Relaxed structures: TaNb3N4

In TaNb3N4, one N atom in 16 (next to 3 Nb and 3 Ta) was replaced by C, O or F. All runs used one cell of 32 atoms, in which the atoms and the lattice relaxed.

C substituting for N (next to 3 Nb and 3 Ta) in TaNb3N4 (P-6m2), 1 in 16, relaxed in PBEsol (Quantum ESPRESSO):
{"group": "P3m1", "cell": {"a": 5.924, "c": 10.998}, "sites": [["C", "1a", 0, 0, 0.6252], ["N", "1a", 0, 0, 0.1249], ["N", "1a", 0, 0, 0.3747], ["N", "1a", 0, 0, 0.8757], ["N", "3d", 0.0002, 0.5001, 0.6242], ["N", "3d", 0.0014, 0.5007, 0.3752], ["N", "3d", 0.5, 0, 0.125], ["N", "3d", 0.5007, 0.0014, 0.8754], ["Nb", "1b", "1/3", "2/3", 0.9994], ["Nb", "1c", "2/3", "1/3", 0.25], ["Nb", "1c", "2/3", "1/3", 0.7504], ["Nb", "3d", 0.1663, 0.3325, 0.7496], ["Nb", "3d", 0.1668, 0.3336, 0.2495], ["Nb", "3d", 0.3336, 0.1668, 0.9999], ["Ta", "1b", "1/3", "2/3", 0.5], ["Ta", "3d", 0.3325, 0.1663, 0.5011]]}

O substituting for N (next to 3 Nb and 3 Ta) in TaNb3N4 (P-6m2), 1 in 16, relaxed in PBEsol (Quantum ESPRESSO):
{"group": "P3m1", "cell": {"a": 5.903, "c": 11.084}, "sites": [["N", "1a", 0, 0, 0.1249], ["N", "1a", 0, 0, 0.3762], ["N", "1a", 0, 0, 0.8746], ["N", "3d", 0, 0.5, 0.1249], ["N", "3d", 0.0001, 0.5, 0.3754], ["N", "3d", 0.5001, 0.0001, 0.8755], ["N", "3d", 0.5002, 0.0004, 0.6244], ["Nb", "1b", "1/3", "2/3", 0.0004], ["Nb", "1c", "2/3", "1/3", 0.2489], ["Nb", "1c", "2/3", "1/3", 0.7504], ["Nb", "3d", 0.1665, 0.3331, 0.2489], ["Nb", "3d", 0.1687, 0.3375, 0.7528], ["Nb", "3d", 0.3331, 0.1665, 0.0004], ["O", "1a", 0, 0, 0.6237], ["Ta", "1b", "1/3", "2/3", 0.5005], ["Ta", "3d", 0.3373, 0.1686, 0.4977]]}

F substituting for N (next to 3 Nb and 3 Ta) in TaNb3N4 (P-6m2), 1 in 16, relaxed in PBEsol (Quantum ESPRESSO):
{"group": "P3m1", "cell": {"a": 5.927, "c": 11.116}, "sites": [["F", "1a", 0, 0, 0.6201], ["N", "1a", 0, 0, 0.125], ["N", "1a", 0, 0, 0.376], ["N", "1a", 0, 0, 0.8751], ["N", "3d", 0.0001, 0.5, 0.125], ["N", "3d", 0.0026, 0.5013, 0.3733], ["N", "3d", 0.5003, 0.0006, 0.6243], ["N", "3d", 0.5013, 0.0025, 0.878], ["Nb", "1b", "1/3", "2/3", 0.0013], ["Nb", "1c", "2/3", "1/3", 0.2481], ["Nb", "1c", "2/3", "1/3", 0.7498], ["Nb", "3d", 0.1663, 0.3326, 0.2483], ["Nb", "3d", 0.1724, 0.3449, 0.7572], ["Nb", "3d", 0.3325, 0.1663, 0.0011], ["Ta", "1b", "1/3", "2/3", 0.5014], ["Ta", "3d", 0.3453, 0.1727, 0.4938]]}
